Hexagonal SrInSn from first principles

This crystal was derived from SrGaSn (P63/mmc) by replacing Ga by In.

How was it computed?
The geometry is from r2SCAN (VASP, 450 eV cutoff) under symmetry constraints. Values from PBEsol (VASP) and the machine-learned potential MACE-MPA-0 follow a separate relaxation.

Computing times, on virtual CPUs of a shared Intel Xeon server
Method | k-points | One run
r2SCAN (VASP) | 8×8×2 | not given
r2SCAN (GPAW) | 8×8×2 | 12 min on 8 CPUs
PBEsol (VASP) | 8×8×2 | not given
LAK (VASP) | 8×8×2 | not given
MACE-MPA-0 | n/a | under 1 s on 1 CPU
One run is the wall time to compute the 12-atom cell from scratch, at fixed geometry with those k-points, plus any analysis of its bands, orbitals and charges, which differs between methods.

Where are the atoms?
The crystal is hexagonal (P63/mmc). Its primitive cell in fractional coordinates:
a, b, c = 4.817, 4.817, 18.884 Å; α, β, γ = 90°, 90°, 120°
In 0.6667 0.3333 0.8416
In 0.3333 0.6667 0.3416
In 0.6667 0.3333 0.6584
In 0.3333 0.6667 0.1584
Sr 0 0 0
Sr 0 0 0.25
Sr 0 0 0.5
Sr 0 0 0.75
Sn 0.3333 0.6667 0.6099
Sn 0.6667 0.3333 0.1099
Sn 0.6667 0.3333 0.3901
Sn 0.3333 0.6667 0.8901

What does the calculation predict?
Property | Method and value
Formation energy (eV/atom) | r2SCAN gives −0.635, PBEsol gives −0.552, MACE-MPA-0 gives −0.516
Volume per atom (Å³) | r2SCAN gives 31.62, PBEsol gives 30.37, MACE-MPA-0 gives 31.29
Bulk modulus (GPa) | PBEsol gives 37, MACE-MPA-0 gives 35
Shear modulus (GPa) | PBEsol gives 23, MACE-MPA-0 gives 23
Debye temperature from elasticity (K) | PBEsol gives 210, MACE-MPA-0 gives 210
Highest TO phonon at Γ (cm⁻¹) | r2SCAN gives 165, PBEsol gives 164, MACE-MPA-0 gives 153

It has no band gap in r2SCAN.

What is known of its stability?
At 0 K, r2SCAN finds no imaginary vibration at the zone centre.